Relaxed structures: Cu3SbSe4

The amount of Pb in Cu3SbSe4 was varied, by putting it in place of one Cu atom (site 2 of 2) in cells of 32 and 16 atoms. In each cell the atoms and the lattice relaxed.

Cu3SbSe4 (I-42m), relaxed in HSE06:
{"group": "I-42m", "cell": {"a": 5.69, "c": 11.334}, "sites": [["Cu", "2a", 0, 0, 0], ["Cu", "4d", 0, 0.5, 0.25], ["Sb", "2b", 0, 0, 0.5], ["Se", "8i", 0.2431, 0.2431, 0.8693]]}

Pb substituting for Cu (site 2 of 2) in Cu3SbSe4 (I-42m), 8.33% Pb, relaxed in r2SCAN:
{"group": "I-4", "cell": {"a": 8.123, "c": 23.008}, "sites": [["Cu", "2b", 0, 0, 0.5], ["Cu", "2c", 0, 0.5, 0.25], ["Cu", "2d", 0, 0.5, 0.75], ["Cu", "4e", 0, 0, 0.2458], ["Cu", "4f", 0, 0.5, 0.0022], ["Cu", "8g", 0.235, 0.2456, 0.3702], ["Pb", "2a", 0, 0, 0], ["Sb", "8g", 0.2365, 0.7545, 0.3706], ["Se", "8g", 0.0138, 0.2879, 0.9269], ["Se", "8g", 0.0164, 0.7553, 0.6966], ["Se", "8g", 0.0179, 0.7471, 0.1921], ["Se", "8g", 0.0209, 0.2489, 0.4429]]}

Pb substituting for Cu (site 2 of 2) in Cu3SbSe4 (I-42m), 8.33% Pb, relaxed in PBEsol:
{"group": "I-4", "cell": {"a": 8.063, "c": 22.772}, "sites": [["Cu", "2b", 0, 0, 0.5], ["Cu", "2c", 0, 0.5, 0.25], ["Cu", "2d", 0, 0.5, 0.75], ["Cu", "4e", 0, 0, 0.2459], ["Cu", "4f", 0, 0.5, 0.0049], ["Cu", "8g", 0.2378, 0.2452, 0.3704], ["Pb", "2a", 0, 0, 0], ["Sb", "8g", 0.2372, 0.754, 0.3708], ["Se", "8g", 0.0192, 0.2915, 0.9294], ["Se", "8g", 0.0193, 0.7546, 0.6971], ["Se", "8g", 0.0222, 0.7473, 0.1929], ["Se", "8g", 0.0245, 0.247, 0.4428]]}

Pb substituting for Cu (site 2 of 2) in Cu3SbSe4 (I-42m), 16.7% Pb, relaxed in r2SCAN:
16
Lattice="-2.7189 2.8764 -5.5057 2.7189 -2.8764 -5.5057 -6.1733 -6.4978 0" pbc="T T T"
Cu -5.989 -3.435 -8.176
Cu -2.903 -0.186 -8.245
Se -1.685 -1.808 -6.96
Se -4.472 -4.542 -6.678
Sb -0.492 -5.89 -5.703
Sb 0.124 -0.236 -5.703
Cu -2.946 -3.151 -5.459
Cu 2.578 -2.974 -5.459
Se -4.194 -1.456 -4.284
Se -1.612 1.084 -4.284
Se -1.828 -4.561 -3.835
Se 1.46 -1.564 -3.835
Pb -5.989 -3.435 -3.077
Cu -2.903 -0.186 -2.754
Se -1.402 -1.441 -1.454
Se -4.788 -5.205 -1.173

Pb substituting for Cu (site 2 of 2) in Cu3SbSe4 (I-42m), 16.7% Pb, relaxed in PBEsol:
16
Lattice="-2.688 2.8379 -5.4609 2.688 -2.8379 -5.4609 -6.107 -6.4143 0" pbc="T T T"
Cu -2.871 -0.185 -8.154
Cu -5.924 -3.392 -8.109
Se -1.687 -1.821 -6.912
Se -4.422 -4.49 -6.622
Sb -0.532 -5.773 -5.68
Sb 0.166 -0.272 -5.68
Cu -2.902 -3.143 -5.399
Cu 2.537 -2.902 -5.399
Se -4.146 -1.444 -4.279
Se -1.595 1.075 -4.279
Se -4.637 -7.964 -3.741
Se -1.836 -4.495 -3.741
Pb -5.924 -3.392 -3.076
Cu -2.871 -0.185 -2.77
Se -1.367 -1.386 -1.451
Se -4.739 -5.131 -1.161

Pb substituting for Cu (site 2 of 2) in Cu3SbSe4 (I-42m), 16.7% Pb, relaxed in HSE06:
16
Lattice="-2.8636 2.9067 -5.8802 2.8636 -2.9067 -5.8802 -5.8909 -5.9888 0" pbc="T T T"
Cu -0.041 -2.951 -8.73
Se -1.57 -1.612 -7.475
Se -4.514 -4.249 -7.133
Sb -0.042 -5.769 -5.93
Cu -2.79 -2.997 -5.868
Cu 2.708 -2.904 -5.868
Sb -0.04 -0.132 -5.93
Se -4.087 -1.319 -4.575
Se -1.722 1.231 -4.575
Se -1.549 -4.395 -4.276
Se 1.467 -1.507 -4.276
Cu -2.986 -5.945 -2.985
Pb -5.85 -3.038 -3.032
Cu -0.041 -2.951 -2.945
Se -1.375 -1.382 -1.594
Se -4.322 -4.734 -1.253
